Relaxed structures: SrCrNiP2

Films of SrCrNiP2 with (100) faces were cut to different thicknesses. Each has the bulk's composition, and bare surfaces. The in-plane lattice was held at the bulk's, and all atoms relaxed.

The (100) surface of SrCrNiP2 (I-4m2), 3.8 Å film, spin-polarized, relaxed in PBEsol:
10
Lattice="11.5817 0 0 0 3.7917 0 0 0 14.8957" pbc="T T F"
P 1.801 1.896 5.082
Cr 2.977 0 5.357
Sr 0.196 0 6.956
Ni 2.889 1.896 6.98
P 9.51 1.896 7.368
P 3.719 0 7.528
Ni 8.68 0 7.916
Sr 5.987 1.896 7.94
Cr 8.767 1.896 9.539
P 7.591 0 9.813

The (100) surface of SrCrNiP2 (I-4m2), 3.8 Å film, spin-polarized, relaxed in r2SCAN (doubtful):
10
Lattice="11.8623 0 0 0 3.8109 0 0 0 14.8957" pbc="T T F"
P 1.823 1.905 5.103
Cr 3.097 0 5.321
Sr 0.195 0 6.883
Ni 2.995 1.905 7.012
P 9.684 1.905 7.282
P 3.753 0 7.614
Ni 8.926 0 7.884
Sr 6.126 1.905 8.013
Cr 9.028 1.905 9.575
P 7.754 0 9.793

The (100) surface of SrCrNiP2 (I-4m2), 7.6 Å film, relaxed in PBEsol (doubtful):
20
Lattice="11.5817 0 0 0 3.7917 0 0 0 18.6872" pbc="T T F"
P 2.111 1.896 6.344
Sr 5.975 1.896 6.533
P 9.249 1.896 6.63
Cr 3.17 0 6.693
Ni 8.338 0 7.056
Sr 11.476 0 7.713
Ni 3.265 1.896 8.337
P 4.403 0 8.521
Cr 8.445 1.896 8.743
P 7.268 0 8.949
P 1.477 1.896 9.738
Cr 2.654 0 9.945
P 10.194 1.896 10.166
Ni 9.056 0 10.35
Sr 5.685 1.896 10.975
Ni 2.547 1.896 11.632
Cr 8.961 1.896 11.994
P 3.458 0 12.057
Sr 0.185 0 12.154
P 7.902 0 12.343

The (100) surface of SrCrNiP2 (I-4m2), 7.6 Å film, relaxed in r2SCAN (doubtful):
20
Lattice="11.8623 0 0 0 3.8109 0 0 0 18.6872" pbc="T T F"
P 2.127 1.905 6.128
Cr 3.187 0 6.45
Sr 6.174 1.905 6.642
P 9.526 1.905 6.681
Ni 8.629 0 7.084
Sr 11.833 0 7.656
Ni 3.201 1.905 8.15
P 4.351 0 8.322
Cr 8.695 1.905 8.774
P 7.52 0 8.96
P 1.589 1.905 9.727
Cr 2.764 0 9.913
P 10.282 1.905 10.366
Ni 9.132 0 10.537
Sr 5.902 1.905 11.031
Ni 2.698 1.905 11.603
Sr 0.243 0 12.045
P 3.595 0 12.007
Cr 9.118 1.905 12.237
P 8.058 0 12.559

The (100) surface of SrCrNiP2 (I-4m2), 11.4 Å film, spin-polarized, relaxed in PBEsol:
30
Lattice="11.5817 0 0 0 3.7917 0 0 0 22.4787" pbc="T T F"
P 1.897 1.896 6.414
Sr 5.977 1.896 6.497
P 9.409 1.896 6.505
Cr 3.089 0 6.555
Ni 8.474 0 6.833
Sr 11.521 0 7.911
Ni 3.171 1.896 8.345
P 4.367 0 8.445
Cr 8.454 1.896 8.53
P 7.278 0 8.633
P 1.765 1.896 10.086
Cr 2.976 0 10.209
P 9.844 1.896 10.267
Ni 8.636 0 10.408
Sr 5.797 1.896 10.571
Sr 0.006 0 11.908
Ni 2.845 1.896 12.071
P 4.053 0 12.211
Cr 8.767 1.896 12.27
P 7.556 0 12.393
P 1.487 1.896 13.846
Cr 2.663 0 13.948
P 10.158 1.896 14.033
Ni 8.962 0 14.134
Sr 5.73 1.896 14.568
Ni 2.683 1.896 15.646
Cr 8.88 1.896 15.924
Sr 0.186 0 15.982
P 3.618 0 15.973
P 7.688 0 16.065

The (100) surface of SrCrNiP2 (I-4m2), 11.4 Å film, spin-polarized, relaxed in r2SCAN (doubtful):
30
Lattice="11.8623 0 0 0 3.8109 0 0 0 22.4787" pbc="T T F"
P 1.858 1.905 6.215
Cr 3.075 0 6.305
P 9.583 1.905 6.386
Sr 6.209 1.905 6.549
Ni 8.713 0 6.843
Sr 11.823 0 7.765
P 4.363 0 8.217
Ni 3.139 1.905 8.198
Cr 8.803 1.905 8.559
P 7.562 0 8.692
P 1.764 1.905 9.994
Cr 3.035 0 10.084
P 10.119 1.905 10.383
Ni 8.883 0 10.509
Sr 5.97 1.905 10.517
Sr 0.039 0 11.962
Ni 2.952 1.905 11.969
P 4.188 0 12.095
Cr 8.966 1.905 12.394
P 7.695 0 12.485
P 1.63 1.905 13.787
Cr 2.871 0 13.92
Ni 9.07 0 14.281
P 10.294 1.905 14.262
Sr 5.892 1.905 14.714
Ni 2.782 1.905 15.636
Sr 0.278 0 15.929
P 3.652 0 16.092
Cr 9.006 1.905 16.174
P 7.789 0 16.264

The (100) surface of SrCrNiP2 (I-4m2), 15.2 Å film, spin-polarized, relaxed in PBEsol (doubtful):
40
Lattice="11.5817 0 0 0 3.7917 0 0 0 26.2702" pbc="T T F"
P 1.789 1.896 6.389
Cr 2.978 0 6.507
Sr 5.986 1.896 6.549
P 9.459 1.896 6.466
Ni 8.536 0 6.79
Sr 11.525 0 8.021
Ni 3.051 1.896 8.332
P 4.252 0 8.383
Cr 8.552 1.896 8.508
P 7.367 0 8.603
Cr 2.958 0 10.216
P 1.739 1.896 10.161
P 9.903 1.896 10.315
Ni 8.713 0 10.371
Sr 5.787 1.896 10.421
Sr 0.025 0 12.083
Ni 2.89 1.896 12.106
P 4.092 0 12.169
Cr 8.701 1.896 12.232
P 7.514 0 12.262
Cr 2.91 0 14.039
P 1.723 1.896 14.008
P 9.883 1.896 14.101
Ni 8.681 0 14.164
Sr 5.815 1.896 14.187
Sr 11.578 0 15.849
Ni 2.922 1.896 15.899
P 4.112 0 15.955
P 7.53 0 16.109
Cr 8.749 1.896 16.054
P 1.577 1.896 17.667
Cr 2.761 0 17.763
Ni 8.841 0 17.938
P 10.043 1.896 17.887
Sr 5.734 1.896 18.249
Ni 2.745 1.896 19.48
Sr 0.195 0 19.722
P 3.668 0 19.804
Cr 8.769 1.896 19.764
P 7.58 0 19.881

The (100) surface of SrCrNiP2 (I-4m2), 15.2 Å film, spin-polarized, relaxed in r2SCAN (doubtful):
40
Lattice="11.8623 0 0 0 3.8109 0 0 0 26.2702" pbc="T T F"
P 1.786 1.905 6.293
P 9.545 1.905 6.253
Cr 3 0 6.355
Sr 6.156 1.905 6.517
Ni 8.716 0 6.734
Sr 11.77 0 7.85
P 4.31 0 8.244
Ni 3.082 1.905 8.273
Cr 8.833 1.905 8.463
P 7.587 0 8.591
P 1.76 1.905 10.123
Cr 3.023 0 10.164
P 10.219 1.905 10.268
Ni 8.963 0 10.369
Sr 5.926 1.905 10.357
Sr 0.079 0 12.065
P 4.238 0 12.126
Ni 2.982 1.905 12.095
Cr 8.963 1.905 12.223
P 7.687 0 12.261
Cr 3.032 0 14.047
P 1.756 1.905 14.009
P 10.169 1.905 14.144
Ni 8.913 0 14.175
Sr 6.01 1.905 14.205
Sr 11.857 0 15.913
Ni 3.032 1.905 15.901
P 4.288 0 16.002
P 7.691 0 16.147
Cr 8.954 1.905 16.106
P 1.656 1.905 17.679
Cr 2.902 0 17.807
Ni 9.013 0 17.998
P 10.241 1.905 18.026
Sr 5.838 1.905 18.42
Ni 2.784 1.905 19.536
Sr 0.224 0 19.753
Cr 8.931 1.905 19.915
P 3.614 0 20.017
P 7.717 0 19.978
